Relaxed structures from a DFT study of Ge on Pb's site in Pb2ZrTiO6 (R3m)

They can include metastable forms and reference structures, such as a clean host or a free molecule. Learned potentials proposed many of the starting structures, and made any amorphous part.

A periodic cell (GeO36Pb11Ti6Zr6), relaxed in r2SCAN:
60
Lattice="5.7339 -6.621 -4.7477 -2.867 8.2762 -4.7477 5.7339 6.621 4.7477" pbc="T T T"
Ge 2.914 1.652 -8.974
O 4.159 2.435 -7.695
Ti 2.868 1.653 -6.146
O 5.736 -1.651 -5.328
O 4.344 0.841 -5.331
O 2.871 3.284 -5.272
O 7.112 5.744 -5.269
O 1.457 5.82 -5.301
O 4.306 5.76 -5.32
Pb 5.793 3.4 -4.805
Zr 5.712 0.019 -3.879
Zr 2.882 4.955 -3.891
Zr 8.625 4.976 -3.927
O 7.168 -0.973 -2.88
O 4.21 -0.904 -2.886
O 5.818 1.755 -2.851
O 4.444 4.126 -2.867
O 7.147 4.093 -2.858
O 1.346 4.158 -2.865
O 2.991 6.726 -2.877
O 8.691 6.774 -2.94
O 7.301 8.956 -2.919
O 4.203 9.148 -2.871
O 1.484 8.984 -2.835
Pb 5.904 -3.182 -2.495
Pb 2.675 1.567 -2.45
Pb 8.526 1.748 -2.457
Pb 5.664 6.546 -2.422
Pb 0.038 6.571 -2.45
Ti 2.906 -1.654 -1.499
Ti 8.674 -1.647 -1.501
Ti -0.008 3.294 -1.495
Ti 5.707 3.292 -1.499
Ti 2.871 8.26 -1.502
O 2.877 0 -0.592
O 8.455 -0.007 -0.568
O 7.181 2.513 -0.553
O 10.017 2.514 -0.574
O 1.472 2.557 -0.57
O 5.748 4.973 -0.555
O 1.494 7.384 -0.551
O 4.35 7.483 -0.565
O 2.856 9.912 -0.557
O 4.369 12.311 -0.586
O 4.338 2.487 -0.522
O 7.222 7.411 -0.523
Pb 5.831 -0.028 -0.075
Pb 2.781 4.919 -0.06
Pb 8.557 4.933 -0.058
Pb 5.734 9.956 -0.043
Zr 2.922 1.632 0.847
Zr 8.66 1.631 0.83
Zr 5.682 6.591 0.908
O 2.796 3.367 1.887
O 8.545 3.384 1.852
O 4.149 5.741 1.89
O 7.252 5.743 1.868
O 5.846 8.384 1.866
O 4.384 10.682 1.857
Pb 5.942 3.254 2.26

A periodic cell (GeO36Pb11Ti6Zr6, charge +2), relaxed in r2SCAN:
60
Lattice="5.7339 -6.621 -4.7477 -2.867 8.2762 -4.7477 5.7339 6.621 4.7477" pbc="T T T"
O 4.117 2.371 -7.843
Ti 2.805 1.692 -6.235
O 5.814 -1.612 -5.351
O 4.368 0.918 -5.353
O 2.977 3.305 -5.345
O 7.071 5.715 -5.261
O 1.335 5.807 -5.26
O 4.246 5.864 -5.313
Pb 5.602 3.237 -4.868
Ge -1.658 7.563 -4.199
Zr 5.658 0.037 -3.915
Zr 8.507 4.819 -3.902
Zr 2.897 5.002 -3.944
O 8.699 6.762 -3.014
O 7.182 -0.913 -2.902
O 5.872 1.739 -2.866
O 4.362 3.999 -2.886
O 1.389 4.103 -2.892
O 4.224 8.945 -2.927
O 4.188 -0.892 -2.831
O 2.828 6.661 -2.797
O 1.486 9.056 -2.809
O 7.115 4.1 -2.73
O 7.095 8.953 -2.654
Pb 5.97 -3.15 -2.584
Pb 2.688 1.874 -2.507
Pb 5.689 6.8 -2.484
Pb 8.401 1.618 -2.445
Pb 0.364 6.461 -2.4
Ti 2.98 -1.737 -1.693
Ti 2.9 8.34 -1.562
Ti 8.677 -1.638 -1.467
Ti -0.046 3.264 -1.479
Ti 5.702 3.338 -1.505
O 8.491 0.022 -0.559
O 4.321 2.383 -0.572
O 1.503 2.633 -0.568
O 4.372 7.49 -0.57
O 2.991 9.963 -0.586
O 2.557 -0.051 -0.473
O 7.144 2.476 -0.509
O 5.731 4.918 -0.507
O 7.287 7.296 -0.529
O 1.521 7.411 -0.536
O 4.145 12.668 -0.465
O 10.058 2.558 -0.449
Pb 8.354 5.003 -0.227
Pb 5.888 0.072 -0.126
Pb 2.755 5.081 -0.105
Pb 5.703 9.972 -0.036
Zr 2.973 1.754 0.831
Zr 8.727 1.627 0.868
Zr 5.677 6.642 0.909
O 7.189 5.622 1.819
O 4.198 5.691 1.915
O 5.831 8.386 1.91
O 4.379 10.71 1.878
O 2.725 3.354 1.969
O 8.43 3.303 2.059
Pb 5.806 3.49 2.19

A periodic cell (GeO36Pb11Ti6Zr6, charge +1, atomic moments summing to 0.7 μB), relaxed in r2SCAN:
60
Lattice="5.7339 -6.621 -4.7477 -2.867 8.2762 -4.7477 5.7339 6.621 4.7477" pbc="T T T"
O 4.131 2.377 -7.825
Ti 2.854 1.675 -6.271
O 4.379 0.881 -5.36
O 2.993 3.302 -5.359
O 5.824 -1.622 -5.334
O 4.24 5.852 -5.318
O 7.058 5.704 -5.249
O 1.327 5.793 -5.231
Pb 0.003 3.333 -4.786
Pb 5.665 3.262 -4.828
Ge -2.056 7.802 -4.505
Zr 5.667 0.008 -3.896
Zr 8.56 4.871 -3.888
Zr 2.902 4.996 -3.908
O 8.738 6.786 -3.033
O 7.2 -0.907 -2.895
O 5.872 1.732 -2.866
O 4.393 4.012 -2.882
O 1.417 4.056 -2.889
O 4.236 8.969 -2.918
O 4.182 -0.865 -2.792
O 7.146 4.086 -2.75
O 2.865 6.668 -2.798
O 1.49 9.035 -2.797
O 7.115 8.969 -2.672
Pb 5.977 -3.258 -2.548
Pb 8.396 1.628 -2.453
Pb 2.678 1.806 -2.487
Pb 5.724 6.813 -2.485
Pb 0.213 6.539 -2.437
Ti 2.964 -1.716 -1.624
Ti 8.672 -1.647 -1.472
Ti -0.034 3.277 -1.476
Ti 5.704 3.331 -1.498
Ti 2.891 8.313 -1.528
O 8.487 0.01 -0.556
O 4.317 2.388 -0.568
O 1.5 2.616 -0.565
O 7.295 7.303 -0.551
O 4.384 7.486 -0.572
O 2.995 9.962 -0.569
O 2.538 -0.051 -0.472
O 7.151 2.466 -0.517
O 10.052 2.563 -0.47
O 5.75 4.916 -0.514
O 1.533 7.43 -0.508
O 4.133 12.669 -0.506
Pb 8.359 5.014 -0.178
Pb 5.917 0.053 -0.096
Pb 2.718 5.032 -0.103
Zr 2.966 1.697 0.846
Zr 8.726 1.639 0.868
Zr 5.666 6.627 0.908
O 7.2 5.65 1.809
O 4.198 5.679 1.916
O 5.821 8.377 1.905
O 4.425 10.738 1.876
O 2.715 3.341 1.956
O 8.448 3.329 2.04
Pb 5.849 3.459 2.241

A periodic cell (GeO36Pb11Ti6Zr6), relaxed in r2SCAN:
60
Lattice="5.7339 -6.621 -4.7477 -2.867 8.2762 -4.7477 5.7339 6.621 4.7477" pbc="T T T"
O 4.221 2.44 -7.658
Ti 2.867 1.669 -6.24
O 4.358 0.862 -5.353
O 2.871 3.313 -5.339
O 1.364 5.66 -5.273
O 4.269 5.812 -5.34
O 7.137 5.775 -5.295
O 5.823 -1.696 -5.241
Pb 0.07 3.534 -4.961
Pb 5.816 3.331 -4.813
Zr 5.591 0.013 -3.888
Zr 2.956 4.983 -3.903
Zr 8.643 4.966 -3.891
O 7.239 -0.774 -2.902
O 5.873 1.766 -2.87
O 1.506 3.905 -2.864
O 7.145 4.11 -2.87
O 2.825 6.705 -2.882
O 8.623 6.716 -2.897
O 4.157 9.073 -2.89
O 4.25 -0.984 -2.785
O 0.228 1.694 -2.809
O 4.473 4.147 -2.847
O 1.422 8.99 -2.83
O 7.226 9.005 -2.846
Pb 0.029 6.9 -2.551
Pb 5.761 -3.272 -2.465
Pb 8.355 1.561 -2.532
Ge 2.143 2.06 -2.483
Pb 5.849 6.582 -2.453
Ti 8.644 -1.674 -1.536
Ti 2.878 -1.582 -1.526
Ti 5.676 3.285 -1.518
Ti -0.133 3.389 -1.498
Ti 2.892 8.271 -1.493
O 1.51 2.446 -0.679
O 8.549 -0.017 -0.585
O 7.228 2.509 -0.591
O 5.866 4.959 -0.556
O 4.311 7.413 -0.569
O 7.215 7.396 -0.566
O 2.837 9.898 -0.551
O 4.327 12.297 -0.588
O 10.114 2.467 -0.493
O 1.474 7.419 -0.531
O 2.83 -0.128 -0.414
O 4.442 2.47 -0.431
Pb 8.411 4.877 -0.092
Pb 2.707 5.08 -0.09
Pb 0.048 0.032 -0.049
Pb 5.728 0.025 -0.049
Zr 8.613 1.605 0.83
Zr 2.894 1.721 0.804
Zr 5.704 6.606 0.849
O 8.519 3.337 1.866
O 2.73 3.438 1.855
O 7.199 5.638 1.9
O 4.209 5.735 1.881
O 4.472 10.691 1.876
Pb 5.886 3.319 2.251

A periodic cell (GeO36Pb11Ti6Zr6, charge +2), relaxed in r2SCAN:
60
Lattice="5.7339 -6.621 -4.7477 -2.867 8.2762 -4.7477 5.7339 6.621 4.7477" pbc="T T T"
O 4.13 2.36 -7.643
Ti 2.879 1.657 -6.264
O 2.634 3.377 -5.407
O 5.771 -1.646 -5.345
O 7.207 5.898 -5.256
Pb 3.166 -1.593 -5.156
O 4.163 0.792 -5.235
O 1.517 6.066 -5.217
O 4.514 -4.118 -5.097
Pb 5.967 3.315 -5.073
O 4.389 5.813 -5.084
O -1.314 5.936 -5.133
Zr 5.712 0.023 -3.869
Zr 2.833 4.925 -3.927
O 4.276 -1.167 -3.008
O 6.894 4.006 -2.983
O 1.084 4.187 -3.046
O 1.394 8.886 -2.916
O 7.155 8.892 -2.925
O 7.192 -0.907 -2.77
O 4.219 8.979 -2.801
O 8.427 6.568 -2.698
Pb 5.564 -3.227 -2.613
Pb 8.891 1.683 -2.634
O 3.839 3.638 -2.621
O 2.745 6.54 -2.617
Pb 5.936 6.72 -2.616
O 5.2 1.545 -2.505
Pb 0.194 6.584 -2.539
Ge 3.518 2.045 -1.756
Ti 2.86 -1.69 -1.666
Ti 0.105 3.312 -1.618
Ti 8.516 -1.635 -1.489
Ti 5.929 3.417 -1.486
Ti 2.933 8.263 -1.547
O 3.162 0.388 -0.966
O 1.837 2.569 -0.903
O 8.7 0.045 -0.599
O 5.694 5.039 -0.649
O 2.676 9.973 -0.604
O 7.27 2.637 -0.536
O 7.038 7.578 -0.546
O 4.142 7.48 -0.375
O 1.319 7.588 -0.414
O 4.422 2.622 -0.27
Pb 5.878 9.859 -0.322
Pb 5.596 -0.085 -0.186
Pb 11.26 0.001 -0.197
Pb 2.99 5.159 -0.181
Zr 8.574 1.656 0.835
Zr 2.967 11.62 0.778
Zr 5.853 6.627 0.869
Zr 2.783 1.641 0.972
O 4.276 5.637 1.846
O 7.235 5.589 1.902
O 5.59 8.297 2.002
O 2.902 3.271 2.102
O 4.155 10.596 2.071
O 8.719 3.212 2.197
Pb 5.524 3.457 2.174

A periodic cell (GeO36Pb11Ti6Zr6, charge +1, atomic moments summing to 0.8 μB), relaxed in r2SCAN:
60
Lattice="5.7339 -6.621 -4.7477 -2.867 8.2762 -4.7477 5.7339 6.621 4.7477" pbc="T T T"
O 4.199 2.307 -7.593
Ti 2.92 1.65 -6.257
O 5.645 -1.603 -5.377
O 2.644 3.376 -5.408
O 7.209 5.877 -5.256
Pb 3.162 -1.592 -5.151
O 4.151 0.836 -5.156
O 1.501 6.009 -5.178
Pb 0.18 3.343 -5.081
Pb 5.935 3.423 -5.098
O 4.403 5.779 -5.128
O -1.322 5.953 -5.14
Zr 8.702 5.045 -3.965
Zr 5.77 -0.031 -3.919
Zr 2.892 4.909 -3.917
O 4.279 -1.154 -2.982
O 1.446 8.879 -2.956
O 7.173 8.927 -2.954
O 6.966 4.023 -2.943
O 1.212 4.089 -2.925
O 7.222 -0.992 -2.83
O 4.134 3.693 -2.775
O 4.247 8.936 -2.774
Pb 5.56 -3.252 -2.624
Pb 8.853 1.79 -2.595
O 2.789 6.524 -2.638
Pb 0.249 6.614 -2.585
O 8.451 6.576 -2.648
Pb 5.927 6.803 -2.605
O 5.399 1.477 -2.507
Ge 3.637 1.88 -2.081
Ti 2.86 -1.617 -1.646
Ti 0.104 3.3 -1.568
Ti 8.544 -1.62 -1.519
Ti 5.883 3.461 -1.528
Ti 2.92 8.287 -1.519
O 3.143 0.284 -0.917
O 8.672 0.021 -0.601
O 5.637 5.047 -0.627
O 2.696 9.971 -0.603
O 4.224 2.621 -0.472
O 7.119 2.603 -0.462
O 1.323 7.549 -0.483
O 7.01 7.6 -0.549
O 1.354 2.559 -0.421
O 10.015 2.557 -0.405
O 4.13 7.472 -0.346
Pb 11.278 0.139 -0.191
Pb 3.061 5.113 -0.211
Pb 5.615 -0.119 -0.139
Zr 8.525 1.7 0.836
Zr 2.782 1.654 0.879
Zr 5.845 6.67 0.876
O 4.278 5.591 1.835
O 7.225 5.595 1.898
O 4.171 10.596 1.998
O 2.985 3.206 2.122
O 5.556 8.253 2.101
O 8.705 3.204 2.216
Pb 5.544 3.481 2.185

A periodic cell (GeO36Pb11Ti6Zr6, charge +2), relaxed in r2SCAN:
60
Lattice="5.7339 -6.621 -4.7477 -2.867 8.2762 -4.7477 5.7339 6.621 4.7477" pbc="T T T"
O 1.843 2.516 -8.105
O 4.482 2.227 -7.314
Ti 3.029 1.638 -6.322
O 2.703 3.355 -5.426
O 5.754 -1.653 -5.318
O 7.136 5.694 -5.252
O 4.362 6.01 -5.176
Pb 5.956 3.383 -5.059
Pb 0.181 3.463 -5.128
O 1.38 5.835 -5.131
Pb 3.012 -1.487 -4.977
O 4.06 0.776 -5.029
Zr 2.976 5.021 -3.965
Zr 8.668 5.077 -3.951
Zr 5.812 -0.015 -3.865
O 1.534 8.979 -2.969
O 4.311 -1.074 -2.854
O 4.335 3.957 -2.91
O 7.38 -0.734 -2.784
Pb 8.636 1.721 -2.751
O 1.422 3.853 -2.796
O 7.103 3.975 -2.835
O 4.393 8.833 -2.689
Pb 5.578 -3.344 -2.629
O 5.575 1.596 -2.635
Pb 3.102 1.771 -2.646
O 2.779 6.558 -2.643
Pb 5.96 6.627 -2.566
O 8.477 6.557 -2.589
Pb 0.267 6.811 -2.613
Ti -0.005 3.508 -1.67
Ti 8.636 -1.694 -1.612
Ti 5.762 3.336 -1.607
Ti 2.862 -1.604 -1.536
Ti 2.942 8.27 -1.48
O 9.182 0.154 -0.714
O 5.644 5.032 -0.666
O 3.026 0.005 -0.617
O 6.948 7.622 -0.567
O 4.083 2.64 -0.524
O 9.88 2.676 -0.481
O 1.263 7.6 -0.538
O 2.777 9.901 -0.538
O 4.3 12.442 -0.546
Ge 10.83 1.088 -0.425
O 6.964 2.446 -0.387
Pb 5.526 0.001 -0.263
Pb 3.128 5 -0.267
O 0.949 2.081 -0.241
O 4.071 7.44 -0.223
Zr 2.801 1.643 0.825
Zr 8.388 1.689 0.844
Zr 5.795 6.605 0.853
O 4.351 5.392 1.772
O 7.302 5.581 1.789
O 4.398 10.588 1.848
O 2.748 3.292 2.046
O 8.736 3.129 2.158
Pb 5.7 3.462 2.225
O 5.444 7.924 2.467

A periodic cell (GeO36Pb11Ti6Zr6, charge +2), relaxed in HSE06:
60
Lattice="5.7339 -6.621 -4.7477 -2.867 8.2762 -4.7477 5.7339 6.621 4.7477" pbc="T T T"
O 4.149 2.347 -7.852
Ti 2.814 1.691 -6.23
O 5.804 -1.625 -5.356
O 2.977 3.289 -5.352
O 4.344 0.904 -5.349
O 7.073 5.73 -5.275
O 1.351 5.8 -5.295
O 4.261 5.858 -5.326
Pb 5.604 3.23 -4.823
Ge -1.632 7.543 -4.191
Zr 5.649 0.036 -3.915
Zr 8.509 4.815 -3.89
Zr 2.916 5.004 -3.94
O 8.711 6.751 -3.036
O 7.174 -0.904 -2.916
O 5.848 1.734 -2.886
O 4.356 4.008 -2.896
O 1.391 4.104 -2.92
O 4.239 8.952 -2.92
O 4.182 -0.892 -2.84
O 7.099 4.095 -2.754
O 2.82 6.668 -2.824
O 1.512 9.07 -2.84
O 7.109 8.958 -2.675
Pb 5.998 -3.153 -2.551
Pb 2.679 1.893 -2.489
Pb 5.691 6.816 -2.461
Pb 8.392 1.62 -2.412
Pb 0.369 6.453 -2.36
Ti 3.007 -1.752 -1.693
Ti -0.061 3.257 -1.455
Ti 5.7 3.347 -1.493
Ti 2.902 8.347 -1.544
Ti 8.69 -1.637 -1.446
O 8.499 0.014 -0.56
O 4.307 2.402 -0.578
O 1.478 2.621 -0.587
O 1.514 7.42 -0.563
O 4.352 7.483 -0.578
O 2.963 9.956 -0.586
O 2.563 -0.073 -0.467
O 7.126 2.473 -0.531
O 10.046 2.559 -0.459
O 5.729 4.909 -0.516
O 7.277 7.314 -0.55
O 4.159 12.668 -0.47
Pb 8.36 5.026 -0.191
Pb 5.889 0.086 -0.078
Pb 2.757 5.075 -0.061
Pb 5.704 9.971 0.007
Zr 2.977 1.752 0.842
Zr 8.735 1.621 0.884
Zr 5.667 6.651 0.912
O 7.174 5.632 1.798
O 2.728 3.364 1.945
O 4.199 5.69 1.903
O 5.82 8.389 1.901
O 4.368 10.693 1.862
O 8.436 3.324 2.022
Pb 5.809 3.498 2.208

A periodic cell (GeO36Pb11Ti6Zr6, charge +1, net moment 1 μB), relaxed in HSE06:
60
Lattice="5.7339 -6.621 -4.7477 -2.867 8.2762 -4.7477 5.7339 6.621 4.7477" pbc="T T T"
O 4.162 2.367 -7.822
Ti 2.858 1.679 -6.257
O 4.36 0.862 -5.362
O 2.995 3.286 -5.364
O 5.811 -1.634 -5.338
O 7.062 5.718 -5.265
O 1.342 5.789 -5.264
O 4.255 5.843 -5.33
Pb 5.671 3.266 -4.781
Pb 0.003 3.333 -4.74
Ge -2.023 7.786 -4.481
Zr 5.652 0.008 -3.888
Zr 8.568 4.863 -3.882
Zr 2.916 5.003 -3.901
O 8.749 6.769 -3.043
O 7.189 -0.898 -2.911
O 5.849 1.729 -2.884
O 4.388 4.024 -2.892
O 1.424 4.057 -2.913
O 4.254 8.982 -2.917
O 4.175 -0.869 -2.804
O 7.133 4.081 -2.781
O 2.871 6.681 -2.829
O 1.514 9.046 -2.826
O 7.132 8.975 -2.694
Pb 5.998 -3.257 -2.515
Pb 2.666 1.824 -2.466
Pb 5.723 6.823 -2.456
Pb 8.387 1.63 -2.419
Pb 0.195 6.533 -2.405
Ti 2.989 -1.731 -1.617
Ti 8.685 -1.646 -1.454
Ti -0.052 3.271 -1.454
Ti 5.701 3.343 -1.484
Ti 2.886 8.315 -1.513
O 8.491 0.002 -0.559
O 4.307 2.411 -0.574
O 1.472 2.602 -0.583
O 7.289 7.325 -0.568
O 4.367 7.483 -0.581
O 2.97 9.953 -0.575
O 2.553 -0.068 -0.474
O 7.133 2.468 -0.54
O 10.042 2.559 -0.484
O 5.749 4.911 -0.525
O 1.525 7.434 -0.543
O 4.151 12.652 -0.522
Pb 5.916 0.058 -0.053
Pb 2.717 5.023 -0.062
Pb 8.367 5.032 -0.141
Zr 8.735 1.637 0.884
Zr 2.975 1.695 0.852
Zr 5.648 6.631 0.912
O 7.184 5.663 1.791
O 2.714 3.349 1.93
O 4.193 5.679 1.905
O 5.811 8.378 1.891
O 4.417 10.723 1.863
O 8.455 3.349 2.003
Pb 5.859 3.459 2.264

A periodic cell (GeO36Pb11Ti6Zr6), relaxed in HSE06:
60
Lattice="5.7339 -6.621 -4.7477 -2.867 8.2762 -4.7477 5.7339 6.621 4.7477" pbc="T T T"
Ge 2.907 1.654 -8.97
O 4.16 2.421 -7.714
Ti 2.866 1.653 -6.124
O 5.735 -1.655 -5.343
O 4.331 0.838 -5.333
O 2.876 3.275 -5.277
O 7.11 5.739 -5.293
O 1.451 5.821 -5.312
O 4.309 5.767 -5.338
Pb 0.003 3.332 -4.753
Pb 5.788 3.393 -4.762
Zr 5.708 0.024 -3.866
Zr 2.887 4.957 -3.882
Zr 8.626 4.981 -3.922
O 8.678 6.778 -2.953
O 7.172 -0.965 -2.899
O 4.213 -0.906 -2.895
O 5.805 1.753 -2.858
O 4.438 4.125 -2.874
O 7.143 4.097 -2.88
O 1.349 4.151 -2.883
O 2.973 6.723 -2.884
O 7.311 8.97 -2.933
O 4.217 9.131 -2.888
O 1.486 8.995 -2.85
Pb 5.906 -3.172 -2.471
Pb 2.671 1.565 -2.426
Pb 8.529 1.753 -2.44
Pb 5.665 6.547 -2.395
Pb 0.051 6.575 -2.423
Ti 2.91 -1.654 -1.478
Ti 8.683 -1.644 -1.482
Ti -0.008 3.298 -1.48
Ti 5.701 3.291 -1.482
Ti 2.871 8.263 -1.485
O 2.894 -0.006 -0.605
O 8.472 -0.011 -0.585
O 7.177 2.511 -0.578
O 10.014 2.527 -0.594
O 1.466 2.558 -0.59
O 5.742 4.965 -0.567
O 1.491 7.399 -0.566
O 4.335 7.474 -0.574
O 2.863 9.909 -0.574
O 4.367 12.315 -0.607
O 4.338 2.488 -0.535
O 7.222 7.419 -0.537
Pb 5.832 -0.025 -0.031
Pb 2.788 4.92 -0.018
Pb 8.565 4.933 -0.014
Zr 8.66 1.633 0.835
Zr 2.922 1.632 0.855
Zr 5.684 6.592 0.922
O 8.554 3.379 1.84
O 4.382 10.694 1.843
O 2.799 3.362 1.87
O 4.158 5.73 1.879
O 7.247 5.736 1.857
O 5.825 8.38 1.859
Pb 5.95 3.247 2.273

A periodic cell (GeO36Pb11Ti6Zr6, charge +2), relaxed in HSE06:
60
Lattice="5.7339 -6.621 -4.7477 -2.867 8.2762 -4.7477 5.7339 6.621 4.7477" pbc="T T T"
O 1.802 2.553 -8.138
O 4.459 2.237 -7.318
Ti 3.053 1.629 -6.306
O 2.697 3.333 -5.431
O 5.759 -1.661 -5.32
O 7.146 5.674 -5.283
O 1.39 5.8 -5.18
O 4.382 5.962 -5.198
O 4.082 0.767 -5.066
Pb 0.209 3.476 -5.107
Pb 5.979 3.389 -5.016
Pb 3.014 -1.476 -4.905
Zr 2.981 5.027 -3.956
Zr 8.674 5.089 -3.937
Zr 5.837 -0.019 -3.846
O 1.502 8.984 -2.969
O 4.302 -1.048 -2.869
O 4.329 3.964 -2.905
O 7.381 -0.753 -2.785
O 1.408 3.864 -2.811
O 7.09 3.995 -2.846
O 5.59 1.621 -2.685
Pb 8.646 1.725 -2.711
O 2.778 6.581 -2.696
O 4.363 8.859 -2.707
Pb 5.566 -3.344 -2.6
Pb 3.136 1.797 -2.623
O 8.463 6.578 -2.615
Pb 0.282 6.845 -2.571
Pb 5.97 6.639 -2.507
Ti -0.009 3.541 -1.679
Ti 8.628 -1.71 -1.601
Ti 5.782 3.346 -1.607
Ti 2.856 -1.606 -1.507
Ti 2.96 8.275 -1.454
O 9.18 0.142 -0.738
O 5.646 5.003 -0.661
O 3.023 -0.029 -0.594
O 4.081 2.595 -0.542
O 9.859 2.671 -0.532
O 1.287 7.578 -0.543
O 6.952 7.589 -0.549
O 2.786 9.882 -0.533
O 4.31 12.43 -0.543
Ge 10.81 1.108 -0.441
O 6.967 2.431 -0.423
O 0.933 2.07 -0.259
O 4.09 7.422 -0.262
Pb 5.506 0.036 -0.194
Pb 3.135 4.977 -0.231
Zr 2.771 1.653 0.834
Zr 8.383 1.696 0.845
Zr 5.799 6.591 0.881
O 4.35 5.385 1.757
O 7.296 5.584 1.807
O 4.4 10.612 1.844
O 2.752 3.302 2.008
O 8.718 3.148 2.122
Pb 5.694 3.455 2.247
O 5.427 7.913 2.454

A periodic cell (GeO36Pb11Ti6Zr6, charge +2), relaxed in DD-RSH-CAM:
60
Lattice="5.7339 -6.621 -4.7477 -2.867 8.2762 -4.7477 5.7339 6.621 4.7477" pbc="T T T"
O 4.179 2.319 -7.846
Ti 2.825 1.692 -6.232
O 5.804 -1.631 -5.371
O 4.337 0.89 -5.35
O 2.99 3.283 -5.358
O 7.085 5.741 -5.294
O 1.368 5.793 -5.323
O 4.265 5.844 -5.339
Pb 5.593 3.222 -4.806
Pb -0.032 3.362 -4.71
Ge -1.584 7.515 -4.173
Zr 5.629 0.028 -3.907
Zr 8.501 4.812 -3.893
Zr 2.917 5.01 -3.938
O 8.729 6.751 -3.047
O 7.165 -0.902 -2.925
O 5.824 1.736 -2.903
O 4.357 4.009 -2.899
O 1.392 4.114 -2.928
O 4.244 8.952 -2.91
O 1.533 9.094 -2.852
O 4.168 -0.895 -2.839
O 7.091 4.082 -2.772
O 2.815 6.681 -2.843
O 7.131 8.964 -2.68
Pb 5.997 -3.152 -2.533
Pb 2.669 1.909 -2.465
Pb 8.374 1.622 -2.388
Pb 5.699 6.823 -2.438
Pb 0.382 6.443 -2.336
Ti 3.005 -1.749 -1.684
Ti -0.075 3.253 -1.456
Ti 5.702 3.349 -1.494
Ti 2.897 8.352 -1.542
Ti 8.684 -1.638 -1.441
O 8.497 0.011 -0.559
O 4.298 2.424 -0.586
O 1.46 2.614 -0.596
O 7.271 7.323 -0.569
O 1.501 7.414 -0.586
O 4.343 7.479 -0.588
O 2.955 9.947 -0.584
O 2.583 -0.084 -0.458
O 7.112 2.457 -0.546
O 10.035 2.544 -0.482
O 5.74 4.907 -0.522
O 4.183 12.652 -0.461
Pb 8.338 5.036 -0.172
Pb 5.89 0.104 -0.056
Pb 2.752 5.075 -0.032
Zr 2.983 1.751 0.834
Zr 8.749 1.623 0.899
Zr 5.66 6.648 0.917
O 7.169 5.642 1.794
O 2.736 3.373 1.924
O 4.189 5.695 1.906
O 5.813 8.393 1.892
O 4.362 10.688 1.859
O 8.445 3.346 2.005
Pb 5.809 3.515 2.241

A periodic cell (GeO36Pb11Ti6Zr6, charge +1, net moment 1 μB), relaxed in DD-RSH-CAM:
60
Lattice="5.7339 -6.621 -4.7477 -2.867 8.2762 -4.7477 5.7339 6.621 4.7477" pbc="T T T"
O 4.184 2.343 -7.827
Ti 2.867 1.679 -6.264
O 4.356 0.848 -5.369
O 3.008 3.279 -5.374
O 5.807 -1.645 -5.342
O 7.076 5.729 -5.286
O 1.359 5.784 -5.288
O 4.264 5.83 -5.339
Pb 5.664 3.264 -4.762
Pb 0.007 3.336 -4.71
Ge -1.991 7.767 -4.476
Zr 5.634 0.003 -3.88
Zr 8.559 4.86 -3.88
Zr 2.92 5.009 -3.897
O 8.763 6.767 -3.059
O 7.18 -0.894 -2.919
O 5.83 1.731 -2.9
O 4.391 4.026 -2.893
O 1.425 4.059 -2.925
O 4.263 8.984 -2.913
O 4.161 -0.87 -2.805
O 7.122 4.072 -2.797
O 2.881 6.695 -2.848
O 1.535 9.066 -2.836
O 7.153 8.984 -2.702
Pb 6.004 -3.257 -2.489
Pb 2.655 1.84 -2.45
Pb 8.37 1.629 -2.393
Pb 0.196 6.53 -2.364
Pb 5.727 6.832 -2.431
Ti 2.99 -1.731 -1.609
Ti -0.063 3.269 -1.452
Ti 5.699 3.343 -1.484
Ti 2.884 8.317 -1.513
Ti 8.682 -1.647 -1.45
O 8.488 -0.001 -0.559
O 4.297 2.427 -0.582
O 7.122 2.459 -0.555
O 1.459 2.594 -0.595
O 7.288 7.333 -0.589
O 1.519 7.434 -0.563
O 4.359 7.479 -0.587
O 2.966 9.947 -0.574
O 2.564 -0.08 -0.466
O 10.031 2.547 -0.503
O 5.758 4.91 -0.531
O 4.167 12.643 -0.52
Pb 8.349 5.043 -0.12
Pb 5.923 0.07 -0.029
Pb 2.7 5.02 -0.038
Zr 8.747 1.638 0.898
Zr 2.983 1.696 0.854
Zr 5.638 6.629 0.917
O 7.174 5.669 1.785
O 2.718 3.357 1.911
O 4.179 5.687 1.905
O 5.808 8.382 1.882
O 4.411 10.715 1.86
O 8.461 3.365 1.991
Pb 5.859 3.463 2.291

A periodic cell (GeO36Pb11Ti6Zr6), relaxed in DD-RSH-CAM:
60
Lattice="5.7339 -6.621 -4.7477 -2.867 8.2762 -4.7477 5.7339 6.621 4.7477" pbc="T T T"
Ge 2.91 1.655 -8.953
O 4.164 2.414 -7.717
Ti 2.868 1.655 -6.121
O 5.736 -1.658 -5.352
O 4.324 0.835 -5.333
O 2.882 3.273 -5.28
O 7.11 5.736 -5.305
O 1.451 5.819 -5.323
O 4.31 5.771 -5.346
Pb 2.968 8.252 -4.759
Pb 0.002 3.332 -4.734
Pb 5.789 3.394 -4.742
Zr 5.706 0.025 -3.86
Zr 2.886 4.956 -3.878
Zr 8.625 4.984 -3.922
O 8.672 6.783 -2.958
O 7.172 -0.962 -2.906
O 4.212 -0.908 -2.898
O 5.798 1.756 -2.863
O 1.348 4.144 -2.893
O 4.44 4.127 -2.878
O 7.142 4.096 -2.893
O 2.965 6.724 -2.889
O 1.496 9.003 -2.859
O 7.323 8.976 -2.937
O 4.224 9.123 -2.896
Pb 5.904 -3.171 -2.448
Pb 2.669 1.566 -2.402
Pb 8.529 1.751 -2.418
Pb 5.666 6.549 -2.367
Pb 0.049 6.578 -2.397
Ti 2.913 -1.655 -1.479
Ti 8.684 -1.645 -1.482
Ti -0.011 3.3 -1.484
Ti 5.698 3.29 -1.485
Ti 2.87 8.263 -1.488
O 2.9 -0.01 -0.614
O 8.482 -0.013 -0.592
O 7.173 2.507 -0.592
O 10.01 2.534 -0.604
O 1.459 2.557 -0.603
O 5.741 4.961 -0.574
O 1.487 7.407 -0.579
O 4.327 7.467 -0.58
O 2.871 9.907 -0.587
O 4.37 12.316 -0.618
O 4.336 2.49 -0.545
O 7.222 7.426 -0.543
Pb 2.785 4.918 0.003
Pb 8.565 4.933 0.005
Zr 8.665 1.633 0.836
Zr 2.925 1.631 0.856
Zr 5.682 6.591 0.928
O 8.555 3.379 1.831
O 4.384 10.7 1.835
O 2.796 3.363 1.859
O 4.16 5.723 1.879
O 7.248 5.737 1.853
O 5.815 8.379 1.858
Pb 5.951 3.244 2.294
